Crystal record: Y3Cr13B2 (P6/mmm)

The starting structure is that of Y3Co13B2 (P6/mmm), with Co replaced by Cr.

Method
VASP relaxed the atoms and the lattice in PBE, with PBE PAW potentials (B, Cr_pv, Y_sv), a 520 eV cutoff, Gaussian smearing of 0.1 eV and 6×6×3 k-points along the computed cell's own vectors. The spins are collinear and spin–orbit coupling is left out, so no moment has an orbital part. An atom's moment is the part within a sphere round it, so the atoms' moments needn't add up to the cell's.

Computing times, on virtual CPUs of a shared Intel Xeon server
Method | k-points | Work | Runs | Total CPU time
PBE (VASP) | 6×6×3 | 1 cell of 18 atoms, relaxed | 5 | 4.2 h
A total includes any relaxation, mostly from another method's geometry, and further runs for band edges, spin states, other properties or references, whose cells and meshes can differ.

The PBE formation energy is against the pure elements, each relaxed by the same method, and has no fitted corrections. In a test on known compounds, such values lay typically 0.05 eV per atom from measured enthalpies, and over 0.18 in one case of ten.

Structure
The crystal is hexagonal (P6/mmm). Its 18-atom cell in extended XYZ format, in Å:
18
Lattice="5.1453 0 0 -2.5726 4.4559 0 0 0 10.9093" pbc="T T T"
B 0 2.971 0
B 2.573 1.485 0
Cr -1.286 2.228 1.573
Cr 2.573 0 1.573
Cr 1.286 2.228 1.573
Cr -1.286 2.228 9.336
Cr 2.573 0 9.336
Cr 1.286 2.228 9.336
Cr 0 2.971 3.528
Cr 2.573 1.485 3.528
Cr 2.573 1.485 7.382
Cr 0 2.971 7.382
Cr -1.286 2.228 5.455
Cr 2.573 0 5.455
Cr 1.286 2.228 5.455
Y 0 0 3.55
Y 0 0 7.359
Y 0 0 0

Spin moments in μB, in the same order of atoms:
PBE: 0.00 0.00 0.00 0.00 0.00 0.00 0.00 0.00 0.00 0.00 0.00 0.00 0.00 0.00 0.00 0.00 0.00 0.00

Results
Property | Method and value
Net spin moment of the 18-atom cell | PBE gives 0.00 μB
Formation energy | PBE gives 0.150 eV/atom
Volume | PBE gives 13.90 Å³ per atom

In PBE the state given has no atom with a moment of 0.1 μB or more, and no gap or one of under 0.1 eV. Its spins started with sizes of 3 μB on Cr. The crystal was first relaxed from a start with parallel spins, and two other patterns of signs were then tried at that geometry. Both ended with much the same moments as the first. An order that wasn't tried may lie lower. The relaxation kept the symmetry of the atoms and their starting spins. Any distortions of under 0.02 Å were then averaged out.

As the formation energy is positive, the crystal is unstable against its elements in this method.